Relaxed structures: YTaO4

In YTaO4 at 4 GPa, every Y atom was replaced by Sc, La or Lu. Each began in the structure of YTaO4, and the atoms and the lattice relaxed at 4 GPa within its symmetry.

YTaO4 (P-4m2), at 4 GPa, relaxed in PBEsol (VASP):
{"group": "P-4m2", "cell": {"a": 3.538, "c": 5.282}, "sites": [["O", "2g", 0, 0.5, 0.2372], ["O", "2g", 0, 0.5, 0.6856], ["Ta", "1c", 0.5, 0.5, 0.5], ["Y", "1a", 0, 0, 0]]}

ScTaO4 (P-4m2), at 4 GPa, relaxed in PBEsol (VASP):
{"group": "P-4m2", "cell": {"a": 3.469, "c": 5.095}, "sites": [["O", "2g", 0, 0.5, 0.2131], ["O", "2g", 0, 0.5, 0.6862], ["Sc", "1a", 0, 0, 0], ["Ta", "1c", 0.5, 0.5, 0.5]]}

LaTaO4 (P-4m2), at 4 GPa, relaxed in PBEsol (VASP):
{"group": "P-4m2", "cell": {"a": 3.583, "c": 5.622}, "sites": [["La", "1a", 0, 0, 0], ["O", "2g", 0, 0.5, 0.2508], ["O", "2g", 0, 0.5, 0.6702], ["Ta", "1c", 0.5, 0.5, 0.5]]}

LuTaO4 (P-4m2), at 4 GPa, relaxed in PBEsol (VASP):
{"group": "P-4m2", "cell": {"a": 3.51, "c": 5.177}, "sites": [["Lu", "1a", 0, 0, 0], ["O", "2g", 0, 0.5, 0.2294], ["O", "2g", 0, 0.5, 0.6895], ["Ta", "1c", 0.5, 0.5, 0.5]]}
